Relaxed structures: MgB2C2

In MgB2C2, every C atom was replaced by Si or Ge. Each began in the structure of MgB2C2, and the atoms and the lattice relaxed within its symmetry.

MgB2C2 (Pnnm), relaxed in PBE (CP2K):
{"group": "Pnnm", "cell": {"a": 4.643, "b": 7.365, "c": 2.78}, "sites": [["B", "4g", 0.1212, 0.2685, 0.5], ["C", "4g", 0.2104, 0.7767, 0.5], ["Mg", "2a", 0, 0, 0]]}

MgB2Si2 (Pnnm), relaxed in PBE (CP2K):
{"group": "Pnnm", "cell": {"a": 5.642, "b": 7.289, "c": 3.414}, "sites": [["B", "4g", 0.2417, 0.7019, 0], ["Mg", "2a", 0, 0, 0], ["Si", "4g", 0.0586, 0.6796, 0.5]]}

MgB2Ge2 (Pnnm), relaxed in PBEsol (VASP):
{"group": "Pnnm", "cell": {"a": 5.915, "b": 7.237, "c": 3.499}, "sites": [["B", "4g", 0.2462, 0.2198, 0.5], ["Ge", "4g", 0.0788, 0.6933, 0.5], ["Mg", "2a", 0, 0, 0]]}

MgB2Ge2 (Pnnm), relaxed in PBE (CP2K):
{"group": "Pnnm", "cell": {"a": 6.021, "b": 7.646, "c": 3.553}, "sites": [["B", "4g", 0.24, 0.736, 0], ["Ge", "4g", 0.0708, 0.7041, 0.5], ["Mg", "2a", 0, 0, 0]]}
